Relaxed structures: Au3Cu

The crystal structure of Au3Cu was changed from Pmmn to Imm2 or P21/m. The composition was held, and the atoms and the lattice relaxed within each structure's symmetry.

Au3Cu (Imm2), unstable to distortion according to a learned potential, relaxed in r2SCAN:
{"group": "Imm2", "cell": {"a": 2.859, "b": 9.412, "c": 4.819}, "sites": [["Au", "2a", 0, 0, 0.9626], ["Au", "4d", 0, 0.233, 0.3719], ["Cu", "2b", 0, 0.5, 0.9758]]}

Au3Cu (Imm2), unstable to distortion according to a learned potential, relaxed in PBEsol:
{"group": "Imm2", "cell": {"a": 2.837, "b": 9.283, "c": 4.788}, "sites": [["Au", "2a", 0, 0, 0.9707], ["Au", "4d", 0, 0.2353, 0.3638], ["Cu", "2b", 0, 0.5, 0.9838]]}

Au3Cu (P21/m), relaxed in r2SCAN:
{"group": "P2_1/m", "cell": {"a": 4.94, "b": 5.598, "c": 9.483, "beta": 99.75}, "sites": [["Au", "2e", 0.1083, 0.25, 0.3769], ["Au", "2e", 0.2978, 0.25, 0.8774], ["Au", "4f", 0.2033, 0.0004, 0.1257], ["Au", "4f", 0.38, 0.0012, 0.6264], ["Cu", "2e", 0.1218, 0.75, 0.3739], ["Cu", "2e", 0.2937, 0.75, 0.8754]]}

Au3Cu (P21/m), relaxed in PBEsol:
{"group": "P2_1/m", "cell": {"a": 4.893, "b": 5.56, "c": 9.394, "beta": 100.14}, "sites": [["Au", "2e", 0.1094, 0.25, 0.3759], ["Au", "2e", 0.2958, 0.25, 0.8763], ["Au", "4f", 0.2048, 0.0005, 0.1253], ["Au", "4f", 0.3795, 0.0012, 0.6258], ["Cu", "2e", 0.1215, 0.75, 0.3739], ["Cu", "2e", 0.2937, 0.75, 0.8758]]}
